Relaxed structures: RuCrO4

Films of RuCrO4 were cut with (010) or (100) faces. Each has the bulk's composition, and bare surfaces. Indices refer to the conventional cell of the ordered crystal (Cmmm). On the tetragonal axes of the simpler crystal in which Cr and Ru aren't told apart, (010) is of the type {110} and (100) is of the type {110}. The in-plane lattice was held at the bulk's, and all atoms relaxed.

RuCrO4 (Cmmm), spin-polarized, relaxed in r2SCAN (VASP) (doubtful):
{"group": "Cmmm", "cell": {"a": 6.373, "b": 6.478, "c": 2.941}, "sites": [["Cr", "2a", 0, 0, 0], ["O", "4h", 0.1948, 0, 0.5], ["O", "4i", 0, 0.2972, 0], ["Ru", "2c", 0, 0.5, 0.5]]}

RuCrO4 (Cmmm), spin-polarized, relaxed in PBEsol (our DFT code):
{"group": "Cmmm", "cell": {"a": 6.32, "b": 6.402, "c": 2.904}, "sites": [["Cr", "2a", 0, 0, 0], ["O", "4h", 0.1925, 0, 0.5], ["O", "4i", 0, 0.2934, 0], ["Ru", "2c", 0, 0.5, 0.5]]}

RuCrO4 (Cmmm), spin-polarized, relaxed in r2SCAN+rVV10 (our DFT code) (doubtful):
{"group": "Cmmm", "cell": {"a": 6.347, "b": 6.444, "c": 2.929}, "sites": [["Cr", "2a", 0, 0, 0], ["O", "4h", 0.1941, 0, 0.5], ["O", "4i", 0, 0.296, 0], ["Ru", "2c", 0, 0.5, 0.5]]}

The (010) surface of RuCrO4 (Cmmm), 9.6 Å film, spin-polarized, relaxed in r2SCAN (our DFT code) (doubtful):
18
Lattice="2.9337 0 0 0 6.3627 0 0 0 22.048" pbc="T T F"
O 0 0 6.542
Ru 1.467 0 7.726
O 1.467 1.988 7.698
O 1.467 4.375 7.698
Cr 0 3.181 7.913
O 0 0 9.077
O 0 3.181 9.708
Cr 0 0 11.024
O 1.467 1.238 11.024
Ru 1.467 3.181 11.024
O 1.467 5.125 11.024
O 0 3.181 12.34
O 0 0 12.971
Cr 0 3.181 14.135
Ru 1.467 0 14.322
O 1.467 1.988 14.35
O 1.467 4.375 14.35
O 0 0 15.506

The (010) surface of RuCrO4 (Cmmm), 9.6 Å film, spin-polarized, relaxed in PBEsol (our DFT code) (doubtful):
18
Lattice="2.904 0 0 0 6.3203 0 0 0 22.048" pbc="T T F"
O 0 0 6.542
Ru 1.452 0 7.741
O 1.452 1.981 7.727
O 1.452 4.34 7.727
Cr 0 3.16 7.951
O 0 0 9.102
O 0 3.16 9.706
Cr 0 0 11.024
O 1.452 1.215 11.024
Ru 1.452 3.16 11.024
O 1.452 5.106 11.024
O 0 3.16 12.342
O 0 0 12.946
Cr 0 3.16 14.097
Ru 1.452 0 14.307
O 1.452 1.981 14.321
O 1.452 4.34 14.321
O 0 0 15.506

The (010) surface of RuCrO4 (Cmmm), 9.6 Å film, spin-polarized, relaxed in r2SCAN+rVV10 (our DFT code) (doubtful):
18
Lattice="2.9287 0 0 0 6.3465 0 0 0 22.048" pbc="T T F"
O 0 0 6.549
Ru 1.464 0 7.735
O 1.464 1.982 7.708
O 1.464 4.365 7.708
Cr 0 3.173 7.919
O 0 0 9.087
O 0 3.173 9.71
Cr 0 0 11.024
O 1.464 1.235 11.024
Ru 1.464 3.173 11.024
O 1.464 5.112 11.024
O 0 3.173 12.338
O 0 0 12.961
Cr 0 3.173 14.129
Ru 1.464 0 14.313
O 1.464 1.982 14.34
O 1.464 4.365 14.34
O 0 0 15.499

The (100) surface of RuCrO4 (Cmmm), 12.6 Å film, spin-polarized, relaxed in r2SCAN (our DFT code) (doubtful):
24
Lattice="2.9337 0 0 0 6.4641 0 0 0 24.9133" pbc="T T F"
O 1.467 3.232 6.417
O 0 1.252 7.518
Cr 0 3.232 7.481
O 0 5.212 7.518
Ru 1.467 0 7.852
O 1.467 3.232 8.826
O 1.467 0 9.676
Ru 1.467 3.232 10.743
O 0 1.905 10.808
O 0 4.559 10.808
Cr 0 0 10.994
O 1.467 0 12.187
O 1.467 3.232 12.726
Cr 0 3.232 13.919
O 0 1.327 14.105
O 0 5.137 14.105
Ru 1.467 0 14.17
O 1.467 3.232 15.237
O 1.467 0 16.087
Ru 1.467 3.232 17.062
Cr 0 0 17.432
O 0 1.98 17.396
O 0 4.484 17.396
O 1.467 0 18.496

The (100) surface of RuCrO4 (Cmmm), 12.6 Å film, spin-polarized, relaxed in PBEsol (our DFT code) (doubtful):
24
Lattice="2.904 0 0 0 6.4025 0 0 0 24.9133" pbc="T T F"
O 1.452 3.201 6.504
Cr 0 3.201 7.525
O 0 1.291 7.642
O 0 5.111 7.642
Ru 1.452 0 7.868
O 1.452 3.201 8.876
O 1.452 0 9.716
Ru 1.452 3.201 10.777
O 0 1.879 10.853
O 0 4.524 10.853
Cr 0 0 10.972
O 1.452 0 12.155
O 1.452 3.201 12.759
Cr 0 3.201 13.942
Ru 1.452 0 14.136
O 0 1.322 14.061
O 0 5.08 14.061
O 1.452 3.201 15.198
O 1.452 0 16.038
Ru 1.452 3.201 17.045
O 0 1.91 17.271
O 0 4.493 17.271
Cr 0 0 17.389
O 1.452 0 18.409

The (100) surface of RuCrO4 (Cmmm), 12.6 Å film, spin-polarized, relaxed in r2SCAN+rVV10 (our DFT code) (doubtful):
24
Lattice="2.9287 0 0 0 6.444 0 0 0 24.9133" pbc="T T F"
O 1.464 3.222 6.421
O 0 1.25 7.53
Cr 0 3.222 7.486
O 0 5.194 7.53
Ru 1.464 0 7.866
O 1.464 3.222 8.829
O 1.464 0 9.687
Ru 1.464 3.222 10.744
O 0 1.897 10.811
O 0 4.547 10.811
Cr 0 0 11.002
O 1.464 0 12.192
O 1.464 3.222 12.721
Cr 0 3.222 13.911
O 0 1.325 14.102
O 0 5.119 14.102
Ru 1.464 0 14.17
O 1.464 3.222 15.227
O 1.464 0 16.084
Ru 1.464 3.222 17.048
Cr 0 0 17.428
O 0 1.972 17.383
O 0 4.472 17.383
O 1.464 0 18.492
